Relaxed structures: Ba6O5F

In Ba6O5F, one O atom in 15 (site 2 of 3) was replaced by P, As or Se. All runs used one cell of 36 atoms, in which the atoms and the lattice relaxed.

Ba6O5F (C2/m), relaxed in HISS:
{"group": "C2/m", "cell": {"a": 6.754, "b": 11.696, "c": 6.752, "beta": 109.6}, "sites": [["Ba", "4i", 0.2409, 0, 0.7596], ["Ba", "8j", 0.2427, 0.1726, 0.2465], ["F", "2d", 0, 0.5, 0.5], ["O", "2a", 0, 0, 0], ["O", "4g", 0, 0.3315, 0], ["O", "4h", 0, 0.1662, 0.5]]}

P substituting for O (site 2 of 3) in Ba6O5F (C2/m), 1 in 15, relaxed in r2SCAN:
36
Lattice="-1.1363 -5.9517 -6.4614 -1.1363 5.9517 -6.4614 9.2103 0 -6.4717" pbc="T T T"
O 5.781 -1.938 -16.162
F 2.46 -0.05 -16.149
Ba 6.997 3.886 -14.55
Ba 6.954 -3.894 -14.508
Ba 6.824 0.015 -14.472
Ba 3.514 2.045 -14.47
O 7.995 1.957 -12.987
O 4.704 -3.994 -12.876
P 1.176 -1.957 -12.926
O 8.07 -2.021 -12.948
O 4.732 0.069 -12.854
O 4.629 3.931 -12.915
Ba 5.875 -5.936 -11.391
Ba 5.746 2.057 -11.355
Ba 5.702 -2.065 -11.313
Ba 2.541 0.125 -11.28
Ba 2.263 3.912 -11.293
Ba 2.359 -4.041 -11.198
O 6.918 -3.956 -9.701
F -0.108 -0.05 -9.704
F 6.918 -0.004 -9.701
O 3.567 1.999 -9.67
O 3.559 -1.984 -9.592
Ba 1.129 1.91 -8.193
Ba 1.225 -2.04 -8.098
Ba 4.795 3.855 -8.135
Ba 4.533 0.002 -7.956
O 2.313 -3.805 -6.465
O 2.313 -0.091 -6.465
O 9.104 0.069 -6.548
Ba 0.092 0.002 -4.973
Ba -0.025 -3.907 -4.921
Ba -0.17 3.855 -4.794
O 1.066 -1.984 -3.337
O 1.058 1.999 -3.259
Ba 2.084 0.125 -1.649

P substituting for O (site 2 of 3) in Ba6O5F (C2/m), 1 in 15, relaxed in PBEsol:
36
Lattice="-1.1239 -5.8889 -6.3932 -1.1239 5.8889 -6.3932 9.1115 0 -6.4037" pbc="T T T"
O 5.72 -1.903 -15.992
F 2.44 -0.053 -15.978
Ba 6.879 -3.852 -14.357
Ba 6.924 3.846 -14.398
Ba 6.75 0.015 -14.32
Ba 3.475 2.021 -14.318
O 7.909 1.941 -12.851
P 1.164 -1.939 -12.79
O 4.578 3.883 -12.779
O 4.654 -3.948 -12.74
O 4.678 0.072 -12.712
Ba 5.814 -5.874 -11.27
Ba 5.639 -2.043 -11.193
Ba 2.513 0.123 -11.162
Ba 5.684 2.037 -11.234
Ba 2.24 3.87 -11.171
Ba 2.334 -4.002 -11.075
O 6.844 -3.913 -9.599
F -0.112 -0.053 -9.601
F 6.844 -0.003 -9.599
O 3.525 1.979 -9.557
O 3.517 -1.961 -9.492
Ba 1.118 1.887 -8.112
Ba 1.212 -2.019 -8.015
Ba 4.742 3.811 -8.049
Ba 4.482 0.002 -7.871
O 9.01 0.072 -6.485
O 2.288 -3.765 -6.397
O -1.126 -2.006 -6.408
O 2.288 -0.091 -6.397
Ba -0.023 -3.868 -4.868
Ba 0.093 0.002 -4.922
Ba -0.166 3.811 -4.744
O 1.058 -1.961 -3.302
O 1.05 1.979 -3.236
Ba 2.063 0.123 -1.631

P substituting for O (site 2 of 3) in Ba6O5F (C2/m), 1 in 15, relaxed in HSE06:
36
Lattice="-1.1339 -5.9472 -6.4542 -1.1339 5.9472 -6.4542 9.2057 0 -6.4672" pbc="T T T"
F 2.475 -0.042 -16.151
O 5.782 -1.942 -16.146
Ba 6.959 -3.884 -14.488
Ba 3.521 2.057 -14.457
Ba 7.005 3.875 -14.534
Ba 6.813 0.017 -14.448
O 7.984 1.955 -12.969
O 4.713 -3.992 -12.869
P 1.179 -1.953 -12.913
O 8.067 -2.019 -12.934
O 4.63 3.929 -12.904
O 4.737 0.073 -12.836
Ba 5.884 -5.93 -11.39
Ba 5.738 2.063 -11.35
Ba 5.692 -2.072 -11.304
Ba 2.553 0.124 -11.285
Ba 2.256 3.902 -11.286
Ba 2.354 -4.03 -11.189
O 6.916 -3.948 -9.692
F -0.118 -0.042 -9.674
F 6.916 -0.004 -9.692
O 3.563 1.991 -9.661
O 3.568 -1.986 -9.576
Ba 1.137 1.917 -8.182
Ba 1.235 -2.045 -8.085
Ba 4.785 3.839 -8.134
Ba 4.522 -0.001 -7.944
O 2.313 -3.795 -6.458
O 2.313 -0.1 -6.458
O 9.095 0.073 -6.548
Ba 0.103 -0.001 -4.973
Ba -0.03 -3.89 -4.914
Ba -0.159 3.839 -4.783
O 1.058 -1.986 -3.341
O 1.063 1.99 -3.256
Ba 2.072 0.124 -1.632

P substituting for O (site 2 of 3) in Ba6O5F (C2/m), 1 in 15, relaxed in HISS:
36
Lattice="-1.13 -5.928 -6.4355 -1.13 5.928 -6.4355 9.1783 0 -6.449" pbc="T T T"
O 5.765 -1.943 -16.1
F 2.463 -0.044 -16.097
Ba 6.936 -3.873 -14.45
Ba 6.982 3.868 -14.492
Ba 6.799 0.015 -14.412
Ba 3.512 2.046 -14.415
O 8.042 -2.006 -12.9
P 1.176 -1.948 -12.875
O 7.965 1.945 -12.933
O 4.618 3.923 -12.864
O 4.695 -3.983 -12.832
O 4.719 0.066 -12.807
Ba 5.861 -5.913 -11.352
Ba 5.678 -2.06 -11.272
Ba 2.539 0.126 -11.25
Ba 5.724 2.055 -11.314
Ba 2.254 3.892 -11.251
Ba 2.35 -4.019 -11.156
O 6.895 -3.938 -9.664
F -0.111 -0.044 -9.654
F 6.895 -0.001 -9.665
O 3.552 -1.981 -9.554
O 3.553 1.989 -9.636
Ba 1.132 1.909 -8.16
Ba 1.228 -2.036 -8.065
Ba 4.777 3.835 -8.103
Ba 4.512 0.004 -7.923
O 9.071 0.066 -6.522
O 2.306 -3.797 -6.44
O 2.306 -0.096 -6.44
Ba 0.1 0.004 -4.957
Ba -0.03 -3.882 -4.9
Ba -0.165 3.835 -4.777
O 1.061 -1.981 -3.326
O 1.059 1.989 -3.244
Ba 2.074 0.126 -1.63

As substituting for O (site 2 of 3) in Ba6O5F (C2/m), 1 in 15, relaxed in r2SCAN:
36
Lattice="-1.1378 -5.9628 -6.4711 -1.1378 5.9628 -6.4711 9.2393 0 -6.4844" pbc="T T T"
O 5.803 -1.93 -16.189
F 2.499 -0.054 -16.187
Ba 7.022 3.891 -14.58
Ba 6.973 -3.9 -14.524
Ba 6.842 0.019 -14.492
Ba 3.526 2.048 -14.488
O 8.097 -2.027 -12.972
O 8.017 1.957 -13.012
O 4.727 -4.006 -12.894
As 1.183 -1.948 -12.947
O 4.759 0.077 -12.862
O 4.646 3.936 -12.934
Ba 5.902 -5.943 -11.414
Ba 5.771 2.062 -11.382
Ba 5.722 -2.072 -11.327
Ba 2.587 0.148 -11.283
Ba 2.269 3.921 -11.309
Ba 2.384 -4.072 -11.197
O 6.941 -3.962 -9.718
F -0.132 -0.054 -9.707
F 6.941 -0.003 -9.718
O 3.59 2.005 -9.68
O 3.584 -1.991 -9.6
Ba 1.121 1.89 -8.225
Ba 4.834 3.849 -8.169
Ba 1.235 -2.041 -8.113
Ba 4.551 -0.004 -7.96
O 9.123 0.077 -6.574
O 2.321 -3.793 -6.476
O 2.321 -0.098 -6.476
Ba 0.091 -0.004 -4.991
Ba -0.021 -3.915 -4.934
Ba -0.192 3.849 -4.783
O 1.058 -1.991 -3.351
O 1.053 2.005 -3.271
Ba 2.055 0.148 -1.668

As substituting for O (site 2 of 3) in Ba6O5F (C2/m), 1 in 15, relaxed in PBEsol:
36
Lattice="-1.1255 -5.8991 -6.4021 -1.1255 5.8991 -6.4021 9.1382 0 -6.4151" pbc="T T T"
O 5.739 -1.891 -16.016
F 2.478 -0.058 -16.015
Ba 6.896 -3.858 -14.37
Ba 6.947 3.849 -14.425
Ba 6.766 0.02 -14.338
Ba 3.484 2.022 -14.334
O 7.93 1.941 -12.873
O 4.675 -3.958 -12.757
As 1.17 -1.928 -12.809
O 4.594 3.886 -12.796
O 4.703 0.082 -12.717
Ba 5.839 -5.879 -11.292
Ba 5.708 2.041 -11.26
Ba 5.657 -2.05 -11.205
Ba 2.559 0.147 -11.162
Ba 2.245 3.879 -11.185
Ba 2.357 -4.033 -11.071
O 6.865 -3.917 -9.614
F -0.138 -0.058 -9.602
F 6.865 -0.003 -9.614
O 3.546 1.985 -9.563
O 3.541 -1.967 -9.498
Ba 1.109 1.866 -8.144
Ba 4.781 3.802 -8.082
Ba 1.221 -2.02 -8.03
Ba 4.5 -0.005 -7.874
O 9.026 0.082 -6.511
O 2.296 -3.752 -6.406
O -1.128 -2.013 -6.419
O 2.296 -0.098 -6.406
Ba -0.018 -3.877 -4.881
Ba 0.092 -0.005 -4.939
Ba -0.189 3.802 -4.731
O 1.051 -1.967 -3.315
O 1.046 1.985 -3.25
Ba 2.033 0.147 -1.65

As substituting for O (site 2 of 3) in Ba6O5F (C2/m), 1 in 15, relaxed in HSE06:
36
Lattice="-1.1352 -5.9589 -6.465 -1.1352 5.9589 -6.465 9.2354 0 -6.4813" pbc="T T T"
O 5.804 -1.935 -16.176
F 2.515 -0.045 -16.195
Ba 7.031 3.879 -14.567
Ba 6.979 -3.89 -14.505
Ba 6.832 0.021 -14.471
Ba 3.532 2.06 -14.478
O 8.094 -2.025 -12.959
O 8.006 1.955 -12.996
O 4.738 -4.004 -12.891
As 1.186 -1.941 -12.935
O 4.65 3.934 -12.928
O 4.767 0.083 -12.846
Ba 5.911 -5.938 -11.416
Ba 5.764 2.068 -11.382
Ba 5.712 -2.08 -11.32
Ba 2.603 0.149 -11.288
Ba 2.262 3.912 -11.305
Ba 2.378 -4.064 -11.19
O 6.939 -3.954 -9.711
F -0.143 -0.045 -9.676
F 6.939 -0.005 -9.711
O 3.586 1.996 -9.672
O 3.594 -1.991 -9.584
Ba 1.13 1.895 -8.216
Ba 4.825 3.831 -8.172
Ba 1.247 -2.046 -8.101
Ba 4.543 -0.009 -7.95
O 9.112 0.083 -6.576
O 2.322 -3.78 -6.47
O 2.322 -0.107 -6.47
Ba 0.101 -0.009 -4.991
Ba -0.024 -3.899 -4.928
Ba -0.182 3.831 -4.769
O 1.049 -1.991 -3.357
O 1.057 1.996 -3.268
Ba 2.04 0.149 -1.653

As substituting for O (site 2 of 3) in Ba6O5F (C2/m), 1 in 15, relaxed in HISS:
36
Lattice="-1.1316 -5.9386 -6.4453 -1.1316 5.9386 -6.4453 9.2071 0 -6.4618" pbc="T T T"
O 5.787 -1.935 -16.127
F 2.503 -0.047 -16.135
Ba 6.956 -3.879 -14.466
Ba 7.007 3.87 -14.523
Ba 6.817 0.019 -14.433
Ba 3.521 2.047 -14.432
O 7.988 1.945 -12.959
O 8.069 -2.012 -12.924
As 1.183 -1.936 -12.896
O 4.636 3.927 -12.885
O 4.717 -3.994 -12.85
O 4.748 0.076 -12.814
Ba 5.888 -5.92 -11.376
Ba 5.698 -2.068 -11.286
Ba 5.749 2.06 -11.342
Ba 2.261 3.901 -11.267
Ba 2.374 -4.051 -11.155
Ba 2.588 0.149 -11.249
O 6.918 -3.943 -9.682
F -0.137 -0.047 -9.657
F 6.918 -0.004 -9.682
O 3.576 -1.986 -9.562
O 3.577 1.995 -9.647
Ba 1.123 1.888 -8.192
Ba 1.237 -2.038 -8.08
Ba 4.817 3.827 -8.137
Ba 4.531 -0.004 -7.926
O 2.315 -3.781 -6.451
O 2.315 -0.101 -6.451
O 9.089 0.076 -6.549
Ba 0.098 -0.004 -4.975
Ba -0.024 -3.892 -4.915
Ba -0.188 3.827 -4.765
O 1.053 -1.986 -3.34
O 1.052 1.995 -3.255
Ba 2.041 0.149 -1.652

Se substituting for O (site 2 of 3) in Ba6O5F (C2/m), 1 in 15, relaxed in r2SCAN:
36
Lattice="-1.1396 -5.9426 -6.4554 -1.1396 5.9426 -6.4554 9.2055 0 -6.4603" pbc="T T T"
O 5.772 -1.96 -16.143
F 2.411 -0.057 -16.1
O 5.772 1.978 -16.143
Ba 6.942 -3.897 -14.474
Ba 6.822 0.022 -14.451
Ba 3.509 2.049 -14.456
Ba 6.97 3.886 -14.535
O 8.022 1.969 -12.967
O 4.662 -3.974 -12.862
O 8.06 -2.014 -12.933
Se 1.169 -1.947 -12.912
O 4.697 0.05 -12.855
O 4.624 3.929 -12.897
Ba 5.862 -5.921 -11.378
Ba 5.741 2.045 -11.356
Ba 5.713 -2.056 -11.294
Ba 2.255 3.905 -11.294
Ba 2.398 -4.075 -11.167
Ba 2.567 0.163 -11.231
F -0.072 -0.057 -9.725
F 6.912 0.003 -9.687
O 3.525 -1.983 -9.624
O 3.54 2.009 -9.648
Ba 1.08 1.868 -8.203
Ba 1.223 -2.038 -8.076
Ba 4.835 3.855 -8.149
Ba 4.535 -0.004 -7.951
O 2.309 -3.838 -6.457
O 2.309 -0.048 -6.457
O 9.126 0.05 -6.519
Ba 0.083 -0.004 -4.963
Ba -0.032 -3.893 -4.913
Ba -0.218 3.855 -4.765
O 1.093 -1.983 -3.29
O 1.077 2.009 -3.266
Ba 2.051 0.163 -1.683

Se substituting for O (site 2 of 3) in Ba6O5F (C2/m), 1 in 15, relaxed in PBEsol:
36
Lattice="-1.1258 -5.8781 -6.3865 -1.1258 5.8781 -6.3865 9.109 0 -6.3939" pbc="T T T"
O 5.714 -1.931 -15.972
O 5.714 1.956 -15.972
F 2.394 -0.059 -15.928
Ba 6.9 3.845 -14.383
Ba 6.872 -3.854 -14.325
Ba 6.751 0.022 -14.3
Ba 3.474 2.026 -14.304
O 7.978 -1.997 -12.797
Se 1.16 -1.931 -12.775
O 7.941 1.951 -12.834
O 4.577 3.881 -12.761
O 4.613 -3.927 -12.725
O 4.647 0.053 -12.716
Ba 5.804 -5.856 -11.258
Ba 5.655 -2.033 -11.175
Ba 5.683 2.024 -11.234
Ba 2.235 3.862 -11.172
Ba 2.54 0.158 -11.114
Ba 2.375 -4.033 -11.045
F -0.074 -0.059 -9.623
F 6.84 0.002 -9.586
O 3.487 -1.959 -9.524
O 3.504 1.988 -9.539
Ba 1.071 1.845 -8.119
Ba 4.783 3.813 -8.06
Ba 1.21 -2.016 -7.993
Ba 4.486 -0.003 -7.867
O 9.033 0.053 -6.456
O 2.286 -3.794 -6.389
O 2.286 -0.048 -6.389
Ba -0.028 -3.852 -4.861
Ba 0.085 -0.003 -4.911
Ba -0.212 3.813 -4.718
O 1.085 -1.959 -3.254
O 1.067 1.988 -3.238
Ba 2.031 0.158 -1.664

Se substituting for O (site 2 of 3) in Ba6O5F (C2/m), 1 in 15, relaxed in HSE06:
36
Lattice="-1.1373 -5.9371 -6.4481 -1.1373 5.9371 -6.4481 9.1962 0 -6.4546" pbc="T T T"
O 5.768 -1.961 -16.126
F 2.422 -0.049 -16.097
Ba 6.946 -3.886 -14.452
Ba 6.974 3.875 -14.52
Ba 6.807 0.025 -14.427
Ba 3.508 2.057 -14.439
O 8.008 1.966 -12.952
O 4.665 -3.971 -12.851
O 8.05 -2.01 -12.919
Se 1.17 -1.94 -12.898
O 4.624 3.927 -12.885
O 4.7 0.055 -12.835
Ba 5.866 -5.912 -11.376
Ba 5.727 2.051 -11.351
Ba 5.699 -2.062 -11.283
Ba 2.246 3.894 -11.285
Ba 2.39 -4.063 -11.157
Ba 2.572 0.162 -11.226
O 6.905 -3.958 -9.678
F -0.083 -0.049 -9.7
F 6.905 -0.001 -9.678
O 3.534 -1.983 -9.605
O 3.541 1.999 -9.64
Ba 1.087 1.874 -8.191
Ba 1.231 -2.043 -8.064
Ba 4.826 3.837 -8.144
Ba 4.52 -0.008 -7.936
O 2.307 -3.826 -6.45
O 2.307 -0.058 -6.45
O 9.11 0.055 -6.52
Ba 0.095 -0.008 -4.964
Ba -0.03 -3.88 -4.91
Ba -0.211 3.837 -4.757
O 1.081 -1.983 -3.296
O 1.073 1.999 -3.261
Ba 2.043 0.162 -1.674

Se substituting for O (site 2 of 3) in Ba6O5F (C2/m), 1 in 15, relaxed in HISS:
36
Lattice="-1.1338 -5.9184 -6.4295 -1.1338 5.9184 -6.4295 9.1689 0 -6.4362" pbc="T T T"
O 5.751 -1.957 -16.079
F 2.412 -0.052 -16.044
Ba 6.951 3.867 -14.478
Ba 6.923 -3.876 -14.414
Ba 6.793 0.023 -14.391
Ba 3.498 2.046 -14.397
O 8.025 -1.998 -12.884
Se 1.167 -1.935 -12.861
O 7.987 1.956 -12.915
O 4.649 -3.962 -12.814
O 4.682 0.05 -12.804
O 4.611 3.92 -12.845
Ba 5.843 -5.895 -11.338
Ba 5.685 -2.052 -11.252
Ba 5.713 2.043 -11.315
Ba 2.243 3.885 -11.25
Ba 2.558 0.163 -11.192
Ba 2.384 -4.053 -11.124
F -0.079 -0.052 -9.678
O 6.885 -3.946 -9.65
O 3.518 -1.977 -9.581
F 6.885 -0.001 -9.65
O 3.529 1.998 -9.612
Ba 1.083 1.865 -8.169
Ba 4.816 3.833 -8.114
Ba 1.224 -2.034 -8.043
Ba 4.511 -0.005 -7.916
O 9.088 0.05 -6.495
O 2.3 -3.827 -6.432
O 2.3 -0.054 -6.432
Ba -0.031 -3.873 -4.896
Ba 0.09 -0.005 -4.948
Ba -0.215 3.833 -4.749
O 1.083 -1.977 -3.282
O 1.071 1.998 -3.252
Ba 2.043 0.163 -1.672
